Relaxed structures from a DFT study of interstitial F in BAs (F-43m)

They can include metastable forms and reference structures, such as a clean host or a free molecule. Learned potentials proposed many of the starting structures, and made any amorphous part.

A periodic cell (As27B27F, charge -1), relaxed in r2SCAN:
55
Lattice="-7.1767 0 7.1767 0 7.1767 7.1767 -7.1767 7.1767 0" pbc="T T T"
B -0.012 0.009 0.017
B -2.383 2.382 0.016
B -4.786 4.784 0.057
B -2.376 0.017 2.38
B -4.787 2.39 2.397
B -0.019 2.373 2.381
B -7.18 4.782 2.397
B -2.392 4.785 2.397
B -4.785 7.178 2.398
As -3.587 3.586 3.588
As -5.984 5.981 3.587
As -8.374 8.372 3.579
B -4.784 0.045 4.792
B -7.179 2.39 4.789
B -9.523 4.786 4.792
B -4.785 4.784 4.79
B -0.05 4.781 4.792
B -7.179 7.179 4.792
B -2.393 7.177 4.789
B -4.788 9.523 4.792
B -9.568 9.566 4.793
As -5.982 3.586 5.982
As -8.362 5.98 5.979
As -3.588 5.981 5.982
As -10.766 8.382 5.979
As -5.981 8.362 5.979
As -8.387 10.765 5.98
B -7.179 4.785 7.185
B -9.572 7.173 7.182
B -4.788 7.177 7.186
B -11.96 9.566 7.185
B -7.176 9.571 7.181
B -9.57 11.958 7.187
As -8.375 3.579 8.371
As -10.767 5.979 8.384
As -5.979 5.976 8.367
As -13.167 8.37 8.37
As -8.373 8.372 8.376
As -3.581 8.374 8.369
As -10.77 10.767 8.367
As -5.981 10.766 8.384
As -8.373 13.165 8.37
B -4.786 4.783 9.535
B -7.174 7.172 9.58
B -9.574 9.572 9.58
As -13.198 10.726 10.732
As -10.729 13.194 10.731
As -8.383 5.977 10.767
As -10.769 8.364 10.767
As -5.978 8.38 10.767
As -8.366 10.767 10.767
F -11.966 11.964 11.941
As -8.374 8.371 13.166
As -10.74 10.738 13.188
As -13.187 13.183 13.188

A periodic cell (As27B27F, charge +1), relaxed in r2SCAN:
55
Lattice="-7.1767 0 7.1767 0 7.1767 7.1767 -7.1767 7.1767 0" pbc="T T T"
F -6.901 7.475 1.046
B -4.772 2.404 2.385
As -5.974 6.036 3.54
As -8.316 8.38 3.54
As -3.576 3.6 3.566
B -2.362 2.385 4.734
B -4.792 4.811 4.734
B -4.787 0.024 4.79
B -7.155 2.389 4.789
B -9.547 4.806 4.796
B -0.008 4.809 4.812
B -7.152 7.202 4.773
B -2.371 7.165 4.807
As -5.981 3.63 5.947
As -10.721 8.372 5.946
As -8.347 6.006 5.967
As -3.614 5.981 5.958
As -5.965 8.389 5.976
As -8.372 10.742 5.96
B -0.27 6.907 7.009
B -4.747 2.429 7.078
B -2.501 4.677 7.111
B -9.539 2.401 7.202
B -11.95 4.811 7.201
B -7.155 4.814 7.173
B -9.54 7.197 7.174
B -4.776 7.19 7.176
B -7.164 9.577 7.176
As -8.556 12.972 8.346
As -8.33 3.618 8.371
As -10.734 6.018 8.371
As -5.967 6.002 8.373
As -8.352 8.386 8.372
As -3.579 8.382 8.365
As -10.775 10.757 8.435
As -5.971 10.773 8.365
As -12.759 8.768 8.661
B -2.381 7.18 9.544
B -7.176 11.971 9.542
B -9.549 4.802 9.569
B -4.778 4.836 9.604
B -11.833 7.237 9.638
B -7.164 7.19 9.576
B -9.52 9.576 9.601
B -14.285 9.7 9.64
As -8.358 5.993 10.765
As -10.676 8.405 10.846
As -5.967 8.387 10.756
As -8.34 10.787 10.779
As -13.125 10.855 10.849
As -10.742 13.192 10.781
B -11.927 9.602 12.002
As -8.387 8.382 13.141
As -13.146 13.147 13.146
As -10.732 10.795 13.187

A periodic cell (As27B27F, atomic moments summing to 0.6 μB), relaxed in r2SCAN:
55
Lattice="-7.1767 0 7.1767 0 7.1767 7.1767 -7.1767 7.1767 0" pbc="T T T"
F -6.864 7.513 1.045
B -4.773 2.402 2.384
As -5.976 6.017 3.539
As -8.336 8.378 3.541
As -3.577 3.599 3.571
B -2.372 2.377 4.745
B -4.8 4.803 4.744
B -4.782 0.014 4.785
B -7.164 2.394 4.785
B -9.551 4.801 4.787
B -7.16 7.193 4.768
B -2.366 7.176 4.81
B -7.175 11.989 4.815
As -5.978 3.61 5.954
As -8.353 5.999 5.968
As -3.605 5.98 5.953
As -10.742 8.376 5.953
As -5.968 8.384 5.97
As -8.372 10.749 5.954
B -0.232 6.944 7.034
B -4.744 2.432 7.098
B -2.473 4.701 7.111
B -9.541 2.4 7.196
B -11.951 4.81 7.195
B -7.159 4.802 7.173
B -9.552 7.193 7.173
B -4.778 7.184 7.169
B -7.169 9.574 7.17
As -8.531 12.995 8.322
As -8.335 3.605 8.379
As -10.748 6.016 8.379
As -5.967 5.994 8.369
As -8.36 8.386 8.368
As -3.581 8.377 8.361
As -10.764 10.767 8.379
As -5.975 10.771 8.36
As -12.662 8.871 8.796
B -2.381 7.171 9.538
B -7.182 11.97 9.537
B -9.552 4.8 9.566
B -4.773 4.816 9.586
B -7.165 7.188 9.57
B -9.537 9.581 9.585
B -11.851 7.207 9.654
B -14.32 9.683 9.658
As -8.359 5.993 10.766
As -10.684 8.392 10.839
As -5.969 8.384 10.756
As -13.137 10.848 10.841
As -8.348 10.781 10.763
As -10.748 13.182 10.765
B -11.932 9.597 11.997
As -8.378 8.381 13.141
As -13.145 13.155 13.145
As -10.737 10.79 13.18

A periodic cell (As27B27F, atomic moments summing to 0.6 μB), relaxed in r2SCAN:
55
Lattice="-7.1767 0 7.1767 0 7.1767 7.1767 -7.1767 7.1767 0" pbc="T T T"
B -2.405 2.402 0.007
B -0.079 0.005 0.079
B -2.386 0.026 2.406
B -4.776 2.366 2.449
B -7.197 4.777 2.44
B -4.789 7.179 2.391
As -3.581 3.618 3.574
As -5.985 5.986 3.59
As -8.339 8.395 3.568
B -4.526 0.226 4.66
B -2.303 2.489 4.729
B -7.181 2.388 4.813
B -9.591 4.801 4.81
B -4.783 4.797 4.788
B -7.174 7.187 4.789
B -2.399 7.18 4.791
B -4.792 9.572 4.793
F -12.138 6.707 5.803
As -10.602 8.551 5.945
As -5.98 3.601 5.978
As -8.375 5.994 5.977
As -3.591 5.985 5.985
As -5.985 8.377 5.987
As -8.362 10.778 5.993
As -6.469 12.684 6.419
B -4.769 2.406 7.154
B -7.181 4.793 7.179
B -2.406 4.794 7.199
B -9.572 7.2 7.163
B -4.785 7.183 7.187
B -7.179 9.554 7.207
B -4.818 11.859 7.295
As -10.791 5.992 8.344
As -13.144 8.363 8.34
As -8.377 3.598 8.367
As -5.984 5.987 8.372
As -8.38 8.366 8.386
As -3.593 8.379 8.381
As -10.774 10.77 8.375
As -8.423 13.161 8.44
As -5.993 10.688 8.472
B -7.147 2.4 9.54
B -9.58 4.815 9.546
B -4.78 4.805 9.572
B -7.17 7.178 9.583
B -9.577 9.572 9.582
As -13.143 10.766 10.749
As -10.724 13.174 10.725
As -8.387 5.993 10.75
As -10.772 8.375 10.764
As -5.984 8.374 10.785
As -8.393 10.761 10.797
B -7.206 4.761 11.895
As -8.384 8.364 13.172
As -10.803 10.776 13.179

A periodic cell (As27B27F, atomic moments summing to 0.6 μB), relaxed in r2SCAN:
55
Lattice="-7.1767 0 7.1767 0 7.1767 7.1767 -7.1767 7.1767 0" pbc="T T T"
B -7.159 4.786 2.39
B -2.389 4.762 2.402
B -9.548 7.162 2.401
As -5.842 5.991 3.45
As -8.344 8.448 3.495
As -3.588 3.569 3.583
B -6.997 7.301 4.498
B -4.776 4.793 4.766
F -7.888 6.254 4.834
B -2.388 7.162 4.777
B -4.842 9.488 4.764
B -9.546 9.557 4.77
B -7.171 11.943 4.78
As -5.989 3.599 5.957
As -3.58 5.967 5.971
As -6.01 8.313 5.969
As -10.749 8.358 5.956
As -8.368 10.752 5.974
As -8.838 5.514 6.446
B -4.77 2.399 7.145
B -7.159 4.724 7.227
B -4.793 7.137 7.173
B -9.602 7.199 7.208
B -7.188 9.538 7.169
B -2.408 9.524 7.185
B -9.561 11.95 7.178
B -4.806 11.921 7.177
As -13.134 8.375 8.332
As -8.368 3.541 8.385
As -10.772 5.959 8.365
As -5.985 5.957 8.371
As -3.596 8.329 8.373
As -8.375 8.358 8.369
As -5.998 10.733 8.369
As -10.758 10.757 8.367
As -8.361 13.148 8.368
B -7.152 2.408 9.526
B -11.892 7.19 9.498
B -7.177 7.159 9.569
B -4.786 9.544 9.569
B -9.551 9.57 9.572
B -11.951 11.955 9.573
As -10.751 8.361 10.744
As -13.156 10.749 10.748
As -8.371 5.961 10.761
As -5.983 8.356 10.765
As -8.374 10.766 10.778
As -10.753 13.133 10.779
B -7.18 9.559 11.962
B -9.701 11.815 11.982
B -11.958 14.332 11.961
As -8.375 8.355 13.149
As -10.868 10.636 13.151
As -13.157 13.136 13.151
B -14.346 14.342 14.346

A periodic cell (As27B27F, charge -1), relaxed in r2SCAN:
55
Lattice="-7.1767 0 7.1767 0 7.1767 7.1767 -7.1767 7.1767 0" pbc="T T T"
B -2.396 2.395 0.017
B -4.78 4.778 0.017
B -7.177 7.175 0.003
B -2.394 0.017 2.4
B -4.785 2.39 2.398
B -0.02 2.391 2.4
B -7.157 4.781 2.4
B -2.391 4.784 2.397
B -4.783 7.157 2.4
As -3.588 3.587 3.588
As -5.981 5.98 3.588
As -8.372 8.37 3.588
B -4.78 0.011 4.787
B -7.162 2.393 4.788
B -9.545 4.807 4.814
B -4.785 4.783 4.791
B -0.012 4.778 4.787
B -7.178 7.174 4.798
B -2.396 7.163 4.787
B -4.813 9.538 4.817
B -9.568 9.566 4.79
As -5.982 3.587 5.981
As -8.363 5.988 5.992
As -3.589 5.981 5.98
As -10.763 8.369 5.979
As -5.993 8.359 5.993
As -8.371 10.763 5.979
B -4.783 2.391 7.161
B -7.175 4.79 7.186
B -2.393 4.781 7.161
B -9.561 7.176 7.186
B -4.793 7.172 7.187
B -7.179 9.56 7.187
As -10.765 10.763 8.32
As -8.373 3.587 8.371
As -10.764 5.979 8.371
As -5.985 5.982 8.371
As -13.155 8.374 8.374
As -8.37 8.367 8.37
As -3.589 8.371 8.37
As -5.98 10.763 8.371
As -8.375 13.153 8.374
B -4.796 4.795 9.558
B -7.177 7.176 9.568
B -9.556 9.554 9.557
As -8.372 5.98 10.766
As -10.77 8.333 10.764
As -5.98 8.37 10.766
As -13.197 10.756 10.764
F -10.761 10.771 10.762
As -8.331 10.768 10.765
As -10.76 13.196 10.764
As -8.377 8.376 13.153
As -10.766 10.762 13.187
As -13.153 13.152 13.152

A periodic cell (As27B27F, charge -1), relaxed in r2SCAN:
55
Lattice="-7.1767 0 7.1767 0 7.1767 7.1767 -7.1767 7.1767 0" pbc="T T T"
B -2.451 2.445 0.068
F -3.495 3.479 1.099
As -3.573 3.574 3.602
As -5.965 5.961 3.579
As -8.367 8.363 3.579
B -7.182 2.375 4.808
B -4.765 4.763 4.79
B -7.165 7.163 4.784
B -2.377 7.181 4.805
B -9.561 9.56 4.795
As -5.967 3.58 5.976
As -8.362 5.963 5.979
As -3.579 5.966 5.975
As -10.754 8.359 5.979
As -5.965 8.361 5.979
As -8.361 10.753 5.977
B -7.14 4.774 7.185
B -4.777 7.136 7.183
B -9.558 7.174 7.183
B -11.952 9.556 7.18
B -7.177 9.557 7.181
B -9.558 11.95 7.179
As -8.289 3.593 8.389
As -10.747 5.989 8.368
As -5.973 5.972 8.371
As -3.597 8.282 8.387
As -13.144 8.355 8.372
As -8.362 8.361 8.371
As -5.992 10.744 8.369
As -10.756 10.755 8.371
As -8.359 13.143 8.372
B -9.514 4.807 9.606
B -11.941 7.167 9.565
B -7.168 7.168 9.585
B -4.805 9.513 9.607
B -14.319 9.557 9.575
B -9.558 9.556 9.572
B -7.171 11.938 9.564
B -11.953 11.951 9.574
B -9.561 14.316 9.574
As -8.356 5.993 10.788
As -10.757 8.358 10.759
As -5.995 8.357 10.789
As -13.152 10.754 10.762
As -8.36 10.754 10.761
As -10.756 13.148 10.764
B -11.956 9.559 11.932
B -9.56 11.952 11.934
B -14.342 11.96 11.97
B -11.961 14.341 11.97
As -10.773 10.77 13.065
As -8.388 8.385 13.183
As -13.161 13.161 13.157
B -7.179 7.177 14.348
B -11.97 11.97 14.321

A periodic cell (As64B64F, charge -1), relaxed in r2SCAN:
129
Lattice="-9.5689 0 9.5689 0 9.5689 9.5689 -9.5689 9.5689 0" pbc="T T T"
B -0.021 0.02 0.02
B -4.764 4.764 0.021
B -7.177 7.176 0.054
As -3.586 3.586 3.587
As -5.979 5.979 3.587
As -8.373 8.373 3.587
As -10.765 10.764 3.587
B -4.764 0.022 4.764
B -9.57 4.785 4.784
B -4.784 4.784 4.784
B -0.021 4.764 4.764
B -7.176 7.176 4.783
B -9.569 9.568 4.785
B -4.785 9.569 4.784
B -11.96 11.96 4.789
As -5.979 3.587 5.979
As -8.372 5.981 5.981
As -3.587 5.979 5.978
As -10.766 8.373 5.98
As -5.981 8.372 5.981
As -13.153 10.769 5.974
As -8.374 10.765 5.979
As -10.769 13.153 5.974
B -7.176 0.056 7.176
B -7.177 4.784 7.176
B -14.298 7.177 7.176
B -9.57 7.177 7.177
B -4.784 7.176 7.176
B -0.055 7.176 7.177
B -11.959 9.574 7.178
B -7.177 9.57 7.176
B -14.349 11.964 7.178
B -9.574 11.959 7.178
B -11.964 14.348 7.178
B -7.177 14.299 7.177
As -8.373 3.587 8.373
As -10.765 5.979 8.374
As -5.981 5.981 8.372
As -13.143 8.373 8.374
As -8.373 8.373 8.372
As -3.588 8.372 8.373
As -15.549 10.78 8.374
As -10.765 10.765 8.369
As -5.98 10.765 8.373
As -8.374 13.142 8.374
As -13.158 13.157 8.369
As -10.78 15.549 8.373
B -9.569 4.784 9.569
B -4.784 4.784 9.569
B -11.958 7.178 9.574
B -7.178 7.176 9.569
B -14.357 9.566 9.566
B -9.57 9.569 9.569
B -4.785 9.568 9.568
B -16.745 11.964 9.575
B -11.962 11.961 9.568
B -7.178 11.958 9.574
B -9.567 14.357 9.566
B -11.964 16.745 9.574
As -10.765 3.586 10.765
As -13.153 5.975 10.769
As -8.375 5.979 10.765
As -15.548 8.373 10.779
As -10.765 8.37 10.765
As -5.981 8.373 10.765
As -17.948 10.767 10.768
As -13.16 10.763 10.763
As -8.371 10.765 10.764
As -3.587 10.764 10.766
As -15.552 13.158 10.765
As -10.764 13.159 10.763
As -5.975 13.153 10.769
As -8.374 15.548 10.78
As -13.158 15.553 10.765
As -10.768 17.948 10.768
B -11.961 4.788 11.96
B -7.177 4.779 11.958
B -14.348 7.178 11.964
B -9.575 7.178 11.958
B -4.78 7.176 11.958
B -16.744 9.573 11.964
B -11.962 9.569 11.961
B -7.178 9.574 11.958
B -19.132 11.96 11.961
B -14.355 11.961 11.962
B -9.569 11.961 11.962
B -4.789 11.961 11.961
B -7.178 14.348 11.964
B -11.961 14.355 11.961
B -9.574 16.745 11.964
B -11.961 19.132 11.961
As -8.374 8.373 13.141
As -15.549 15.548 13.141
As -10.769 5.974 13.153
As -13.158 8.37 13.157
As -15.553 10.765 13.158
As -10.763 10.763 13.16
As -5.974 10.769 13.153
As -17.948 13.153 13.153
As -13.159 13.159 13.159
As -8.37 13.158 13.158
As -10.765 15.553 13.158
As -13.154 17.949 13.154
B -11.964 7.178 14.348
B -7.177 7.177 14.297
B -16.745 11.959 14.349
B -7.178 11.964 14.348
B -11.959 16.745 14.349
B -9.565 9.566 14.357
B -11.962 11.961 14.354
B -14.357 14.357 14.356
As -10.78 8.373 15.548
As -8.374 10.78 15.549
As -15.548 13.143 15.548
As -17.974 15.516 15.516
As -13.143 15.548 15.548
As -15.516 17.974 15.515
As -13.158 10.765 15.552
As -10.765 13.158 15.552
B -11.965 9.574 16.744
B -14.349 11.959 16.745
B -9.574 11.964 16.744
B -11.959 14.349 16.745
F -16.746 16.749 16.741
As -10.769 10.768 17.947
As -13.153 13.153 17.948
As -15.516 15.516 17.974
As -17.975 17.975 17.974
B -11.962 11.96 19.133

A periodic cell (As64B64F, charge +1), relaxed in r2SCAN:
129
Lattice="-9.5689 0 9.5689 0 9.5689 9.5689 -9.5689 9.5689 0" pbc="T T T"
B -2.38 2.377 0.021
B -4.781 4.788 0.015
B -7.191 7.188 0.019
F -9.268 9.894 1.008
B -2.386 4.785 2.397
B -4.784 7.183 2.397
As -3.587 3.582 3.579
As -5.987 5.982 3.579
As -8.384 8.407 3.559
As -10.732 10.756 3.562
B -2.383 2.38 4.759
B -4.792 4.779 4.772
B -0.014 4.817 4.832
B -11.957 7.18 4.79
B -7.191 7.188 4.756
B -2.401 7.167 4.784
B -9.56 9.578 4.785
B -4.753 9.554 4.832
B -7.152 11.985 4.837
As -5.984 3.584 5.972
As -8.379 5.989 5.968
As -3.602 5.967 5.972
As -10.76 8.378 5.98
As -5.997 8.366 5.977
As -13.15 10.757 5.968
As -8.368 10.77 5.992
As -10.77 13.141 5.976
B -4.783 2.386 7.161
B -11.954 4.786 7.19
B -7.184 4.785 7.162
B -2.411 4.757 7.158
B -0.025 7.146 7.162
B -14.351 7.184 7.19
B -9.563 7.184 7.175
B -4.813 7.157 7.158
B -2.424 9.543 7.161
B -11.955 9.575 7.175
B -7.177 9.568 7.182
B -9.57 11.961 7.182
B -4.771 11.962 7.205
B -7.177 14.366 7.204
As -8.384 3.601 8.366
As -10.759 5.99 8.376
As -5.999 5.97 8.37
As -3.632 8.343 8.356
As -13.147 8.378 8.375
As -8.373 8.375 8.378
As -15.534 10.753 8.364
As -10.763 10.765 8.379
As -5.983 10.763 8.38
As -13.165 13.139 8.369
As -8.374 13.154 8.38
As -10.793 15.507 8.356
B -0.278 9.294 9.383
B -7.132 2.435 9.516
B -2.519 7.049 9.521
B -9.561 4.798 9.574
B -4.805 4.763 9.551
B -11.955 7.183 9.575
B -7.179 7.176 9.572
B -14.339 9.576 9.574
B -9.568 9.57 9.575
B -4.794 9.558 9.567
B -11.961 11.96 9.573
B -7.179 11.959 9.575
B -9.579 14.344 9.567
As -10.952 17.755 10.711
As -10.738 3.599 10.77
As -13.15 5.987 10.769
As -8.369 5.99 10.777
As -15.539 8.398 10.77
As -10.762 8.376 10.774
As -5.985 8.37 10.771
As -13.147 10.768 10.776
As -8.374 10.764 10.771
As -3.596 10.753 10.763
As -15.518 13.188 10.817
As -10.766 13.152 10.771
As -5.982 13.155 10.767
As -13.216 15.489 10.774
As -8.383 15.541 10.762
As -17.551 11.157 11.087
B -2.395 9.545 11.927
B -9.593 16.742 11.926
B -9.569 7.18 11.972
B -4.789 7.175 11.965
B -16.625 9.623 12.049
B -11.958 9.569 11.973
B -7.18 9.567 11.966
B -14.317 11.967 11.997
B -9.571 11.958 11.967
B -4.787 11.956 11.96
B -11.962 14.349 11.966
B -16.739 14.389 11.998
B -7.182 14.351 11.959
B -19.082 12.083 12.053
As -10.764 5.983 13.165
As -13.154 8.372 13.166
As -8.374 8.374 13.167
As -10.764 10.765 13.167
As -5.981 10.76 13.158
As -13.134 13.168 13.186
As -8.377 13.156 13.159
As -15.539 15.572 13.186
As -10.765 15.552 13.159
As -13.154 17.94 13.159
As -15.463 10.792 13.257
As -17.915 13.243 13.258
B -7.179 11.958 14.349
B -9.574 9.564 14.36
B -11.954 11.954 14.374
B -14.345 14.361 14.373
B -9.573 14.352 14.354
B -16.753 16.753 14.373
B -14.355 19.133 14.353
As -10.776 8.362 15.544
As -8.374 10.762 15.547
As -13.155 10.762 15.57
As -15.529 13.176 15.594
As -10.761 13.157 15.561
As -17.945 15.552 15.57
As -13.15 15.556 15.565
As -15.549 17.944 15.56
B -7.192 9.569 16.749
B -9.568 11.945 16.749
As -10.815 10.748 17.902
As -17.959 17.894 17.905
As -13.142 13.161 17.965
As -15.545 15.563 17.964

A periodic cell (As64B64F, atomic moments summing to 0.6 μB), relaxed in r2SCAN:
129
Lattice="-9.5689 0 9.5689 0 9.5689 9.5689 -9.5689 9.5689 0" pbc="T T T"
B -2.382 2.379 0.016
B -4.78 4.789 0.013
B -7.19 7.186 0.015
F -9.257 9.907 1.007
As -3.586 3.582 3.582
As -5.987 5.982 3.582
As -8.382 8.395 3.556
As -10.741 10.758 3.557
B -9.572 4.784 4.788
B -4.792 4.777 4.775
B -0.008 4.825 4.833
B -11.959 7.179 4.789
B -7.195 7.185 4.761
B -2.4 7.169 4.78
B -14.354 9.566 4.788
B -9.563 9.575 4.777
B -4.746 9.561 4.832
B -11.952 11.945 4.763
As -5.984 3.584 5.979
As -8.375 5.986 5.974
As -3.6 5.969 5.972
As -10.76 8.378 5.977
As -5.993 8.37 5.971
As -13.152 10.763 5.973
As -8.368 10.769 5.981
As -10.767 13.146 5.973
B -4.785 2.384 7.17
B -11.956 4.785 7.188
B -7.186 4.783 7.17
B -2.407 4.756 7.158
B -14.352 7.182 7.188
B -9.567 7.181 7.175
B -4.814 7.162 7.157
B -0.019 7.154 7.168
B -2.418 9.55 7.166
B -11.957 9.573 7.176
B -7.178 9.568 7.176
B -9.569 11.959 7.176
B -4.773 11.963 7.199
B -7.175 14.365 7.198
As -8.377 3.589 8.372
As -10.759 5.985 8.377
As -5.991 5.973 8.37
As -3.627 8.345 8.355
As -13.152 8.379 8.377
As -8.372 8.374 8.374
As -15.548 10.761 8.373
As -10.763 10.766 8.375
As -5.983 10.762 8.375
As -13.165 13.148 8.372
As -8.375 13.155 8.375
As -10.791 15.512 8.356
B -0.259 9.313 9.416
B -7.114 2.455 9.532
B -2.509 7.06 9.529
B -9.562 4.789 9.575
B -4.782 4.788 9.556
B -11.958 7.18 9.573
B -7.178 7.176 9.57
B -14.348 9.575 9.575
B -9.569 9.568 9.572
B -4.794 9.559 9.565
B -11.962 11.96 9.57
B -7.179 11.959 9.571
B -9.579 14.344 9.565
As -10.943 17.763 10.709
As -10.743 3.588 10.776
As -13.151 5.986 10.774
As -8.369 5.987 10.773
As -15.549 8.393 10.775
As -10.764 8.374 10.771
As -5.984 8.37 10.769
As -13.152 10.769 10.774
As -8.374 10.764 10.769
As -3.596 10.752 10.761
As -15.507 13.201 10.776
As -10.768 13.153 10.769
As -5.982 13.155 10.767
As -13.202 15.503 10.771
As -8.384 15.542 10.761
As -17.455 11.251 11.202
B -2.397 9.542 11.93
B -9.596 16.74 11.928
B -11.955 4.783 11.962
B -14.355 7.183 11.962
B -9.569 7.178 11.967
B -11.96 9.568 11.968
B -7.18 9.566 11.966
B -14.327 11.972 11.982
B -9.572 11.958 11.966
B -4.786 11.956 11.96
B -11.963 14.349 11.967
B -16.736 14.382 11.983
B -7.182 14.351 11.96
B -14.357 16.744 11.966
B -16.638 9.596 12.052
B -19.108 12.072 12.055
As -10.764 5.982 13.165
As -13.156 8.373 13.165
As -8.375 8.372 13.166
As -15.467 10.777 13.244
As -10.766 10.764 13.166
As -5.982 10.761 13.159
As -17.93 13.242 13.247
As -13.141 13.161 13.178
As -8.376 13.155 13.16
As -10.766 15.55 13.16
As -15.544 15.567 13.178
As -13.157 17.94 13.159
B -9.574 9.565 14.359
B -16.725 11.982 14.389
B -11.956 11.956 14.372
B -7.18 11.958 14.354
B -14.347 14.359 14.367
B -16.751 16.751 14.372
As -10.776 8.362 15.545
As -13.151 10.76 15.571
As -8.376 10.761 15.551
As -15.535 13.171 15.582
As -10.761 13.155 15.561
As -17.947 15.557 15.573
As -13.153 15.553 15.561
As -15.551 17.946 15.561
B -7.191 9.568 16.754
B -9.571 11.946 16.753
As -10.81 10.745 17.909
As -17.961 17.901 17.912
As -13.145 13.159 17.962
As -15.546 15.561 17.962

A periodic cell (As27B27F, charge -1), relaxed in r2SCAN:
55
Lattice="-7.1767 0 7.1767 0 7.1767 7.1767 -7.1767 7.1767 0" pbc="T T T"
B -4.792 7.122 2.362
B -2.277 4.605 2.513
F -1.349 3.701 3.454
As -3.725 3.521 3.59
As -6.018 5.957 3.562
As -8.414 8.328 3.557
B -4.847 4.756 4.77
B -7.22 7.148 4.755
B -2.426 7.179 4.772
B -9.648 9.505 4.802
B -4.815 9.55 4.755
As -3.621 5.951 5.944
As -6.022 8.352 5.946
As -6.008 3.559 5.958
As -8.408 5.958 5.95
As -10.796 8.314 5.99
As -8.408 10.747 5.969
B -7.204 4.756 7.121
B -2.425 9.534 7.12
B -4.814 2.353 7.163
B -2.425 4.758 7.162
B -9.607 7.122 7.188
B -0.02 7.149 7.164
B -4.821 7.15 7.152
B -7.22 9.552 7.156
B -4.793 11.937 7.188
As -8.373 3.528 8.239
As -6.024 5.955 8.347
As -8.407 8.352 8.341
As -3.624 8.353 8.345
As -10.8 10.74 8.345
As -6.022 10.737 8.344
As -8.407 13.132 8.345
As -10.741 5.896 8.407
As -13.164 8.322 8.351
B -7.181 2.337 9.504
B -4.808 4.761 9.549
B -2.429 7.141 9.548
B -7.203 7.189 9.549
B -9.603 9.544 9.549
B -4.856 9.531 9.547
B -7.212 11.935 9.549
As -10.801 8.347 10.738
As -6.01 8.343 10.745
As -13.169 10.747 10.737
As -8.406 10.737 10.741
As -10.799 13.133 10.74
As -8.371 6.059 10.766
B -7.208 9.541 11.945
B -9.604 11.934 11.941
B -7.169 4.81 11.98
B -4.812 7.147 11.958
As -8.403 8.341 13.134
As -10.804 10.737 13.128
As -13.154 13.132 13.169

A periodic cell (As27B27F, charge +1), relaxed in r2SCAN:
55
Lattice="-7.1767 0 7.1767 0 7.1767 7.1767 -7.1767 7.1767 0" pbc="T T T"
B -2.403 4.785 2.387
B -4.796 7.179 2.387
B -7.318 9.442 2.447
As -3.601 3.588 3.571
As -5.99 5.977 3.571
As -8.491 8.261 3.59
B -7.175 2.406 4.777
B -2.436 2.369 4.774
B -4.786 4.792 4.768
B -0.032 4.825 4.803
B -7.208 7.14 4.779
B -4.779 9.546 4.821
As -3.572 6.009 5.917
As -5.977 3.601 5.968
As -8.392 5.954 5.981
As -6.01 8.35 5.969
As -10.797 8.361 5.978
As -8.393 10.738 5.957
B -2.323 4.834 7.078
B -4.755 7.236 7.098
B -7.172 0.03 7.178
B -9.557 2.405 7.177
B -4.78 2.423 7.173
B -7.159 4.791 7.179
B -9.582 7.172 7.169
B -7.186 9.564 7.175
B -4.795 11.964 7.177
As -5.959 6.105 8.248
As -10.625 10.8 8.222
As -3.592 8.388 8.345
As -8.362 13.167 8.343
As -8.369 3.593 8.39
As -10.773 5.984 8.366
As -13.16 8.394 8.391
As -8.383 8.37 8.359
As -5.989 10.765 8.361
B -4.565 4.996 9.245
B -2.45 7.126 9.53
B -7.156 7.19 9.547
B -9.566 9.602 9.541
B -4.791 9.57 9.555
F -12.707 11.117 9.58
B -7.184 11.964 9.554
As -8.372 5.99 10.725
As -10.781 8.4 10.724
As -8.373 10.77 10.748
As -5.986 8.383 10.751
As -10.792 13.134 10.757
As -13.505 10.449 11.118
B -9.558 7.213 11.924
B -4.811 7.173 11.946
B -9.582 11.941 11.949
As -8.367 8.392 13.142
As -10.773 10.771 13.161
As -13.161 13.166 13.16
